Relaxed structures: NaAsSe2

In NaAsSe2, every As atom was replaced by P or Bi. Each began in the structure of NaAsSe2, and the atoms and the lattice relaxed within its symmetry.

NaAsSe2 (R-3m), relaxed in HSE06 (VASP):
{"group": "R-3m", "cell": {"a": 3.892, "c": 20.908}, "sites": [["As", "3b", 0, 0, 0.5], ["Na", "3a", 0, 0, 0], ["Se", "6c", 0, 0, 0.2381]]}

NaAsSe2 (R-3m), relaxed in LDA (VASP):
{"group": "R-3m", "cell": {"a": 3.85, "c": 20.484}, "sites": [["As", "3b", 0, 0, 0.5], ["Na", "3a", 0, 0, 0], ["Se", "6c", 0, 0, 0.2399]]}

NaPSe2 (R-3m), unstable to distortion according to a learned potential, relaxed in PBEsol (Quantum ESPRESSO):
{"group": "R-3m", "cell": {"a": 3.756, "c": 20.748}, "sites": [["Na", "3a", 0, 0, 0], ["P", "3b", 0, 0, 0.5], ["Se", "6c", 0, 0, 0.2352]]}

NaPSe2 (R-3m), unstable to distortion according to a learned potential, relaxed in r2SCAN (VASP):
{"group": "R-3m", "cell": {"a": 3.794, "c": 20.711}, "sites": [["Na", "3a", 0, 0, 0], ["P", "3b", 0, 0, 0.5], ["Se", "6c", 0, 0, 0.2364]]}

NaPSe2 (R-3m), unstable to distortion according to a learned potential, relaxed in LDA (VASP):
{"group": "R-3m", "cell": {"a": 3.732, "c": 20.43}, "sites": [["Na", "3a", 0, 0, 0], ["P", "3b", 0, 0, 0.5], ["Se", "6c", 0, 0, 0.2364]]}

NaBiSe2 (R-3m), relaxed in HSE06 (VASP):
{"group": "R-3m", "cell": {"a": 4.189, "c": 21.24}, "sites": [["Bi", "3b", 0, 0, 0.5], ["Na", "3a", 0, 0, 0], ["Se", "6c", 0, 0, 0.2456]]}

NaPSe2 (R-3m), held on the lattice of NaAsSe2, relaxed in HSE06 (VASP):
{"group": "R-3m", "cell": {"a": 3.892, "c": 20.908}, "sites": [["Na", "3a", 0, 0, 0], ["P", "3b", 0, 0, 0.5], ["Se", "6c", 0, 0, 0.2333]]}

NaPSe2 (R-3m), held on the lattice of NaAsSe2, relaxed in PBEsol (Quantum ESPRESSO):
{"group": "R-3m", "cell": {"a": 3.879, "c": 20.831}, "sites": [["Na", "3a", 0, 0, 0], ["P", "3b", 0, 0, 0.5], ["Se", "6c", 0, 0, 0.2339]]}

NaPSe2 (R-3m), held on the lattice of NaAsSe2, relaxed in r2SCAN (VASP):
{"group": "R-3m", "cell": {"a": 3.91, "c": 20.802}, "sites": [["Na", "3a", 0, 0, 0], ["P", "3b", 0, 0, 0.5], ["Se", "6c", 0, 0, 0.2352]]}

NaPSe2 (R-3m), held on the lattice of NaAsSe2, relaxed in LDA (VASP):
{"group": "R-3m", "cell": {"a": 3.85, "c": 20.485}, "sites": [["Na", "3a", 0, 0, 0], ["P", "3b", 0, 0, 0.5], ["Se", "6c", 0, 0, 0.2352]]}
